Relaxed structures: PdPtTe2

Hydrostatic pressure was applied to PdPtTe2. The atoms and the lattice relaxed at each pressure.

PdPtTe2 (P-3m1), relaxed in PBEsol (ABINIT):
{"group": "P-3m1", "cell": {"a": 4.204, "c": 5.606}, "sites": [["Pd", "1a", 0, 0, 0], ["Pt", "1b", 0, 0, 0.5], ["Te", "2d", "1/3", "2/3", 0.2567]]}

PdPtTe2 (P-3m1), at 1 GPa, relaxed in PBEsol (ABINIT):
{"group": "P-3m1", "cell": {"a": 4.193, "c": 5.589}, "sites": [["Pd", "1a", 0, 0, 0], ["Pt", "1b", 0, 0, 0.5], ["Te", "2d", "1/3", "2/3", 0.2562]]}

PdPtTe2 (P-3m1), at 2 GPa, relaxed in PBEsol (ABINIT):
{"group": "P-3m1", "cell": {"a": 4.183, "c": 5.574}, "sites": [["Pd", "1a", 0, 0, 0], ["Pt", "1b", 0, 0, 0.5], ["Te", "2d", "1/3", "2/3", 0.2558]]}

PdPtTe2 (P-3m1), at 3 GPa, relaxed in PBEsol (ABINIT):
{"group": "P-3m1", "cell": {"a": 4.172, "c": 5.561}, "sites": [["Pd", "1a", 0, 0, 0], ["Pt", "1b", 0, 0, 0.5], ["Te", "2d", "1/3", "2/3", 0.2554]]}

PdPtTe2 (P-3m1), at 4 GPa, relaxed in PBEsol (ABINIT):
{"group": "P-3m1", "cell": {"a": 4.163, "c": 5.548}, "sites": [["Pd", "1a", 0, 0, 0], ["Pt", "1b", 0, 0, 0.5], ["Te", "2d", "1/3", "2/3", 0.255]]}
